Relaxed structures: PbGe2SiS5

In PbGe2SiS5, every Pb atom was replaced by Sr, Cd or Sn. Each began in the structure of PbGe2SiS5, and the atoms and the lattice relaxed within its symmetry.

CdGe2SiS5 (Cm), held on the lattice of PbGe2SiS5, relaxed in PBE (VASP):
{"group": "Cm", "cell": {"a": 11.968, "b": 5.43, "c": 8.678, "beta": 132.82}, "sites": [["Cd", "2a", 0.3258, 0, 0.4278], ["Ge", "2a", 0.0694, 0, 0.7686], ["Ge", "2a", 0.4744, 0, 0.9927], ["S", "2a", 0.117, 0.5, 0.7672], ["S", "2a", 0.2225, 0, 0.6237], ["S", "2a", 0.2936, 0.5, 0.4375], ["S", "2a", 0.4463, 0.5, 0.9174], ["S", "2a", 0.4558, 0, 0.2723], ["Si", "2a", 0.1953, 0.5, 0.5929]]}
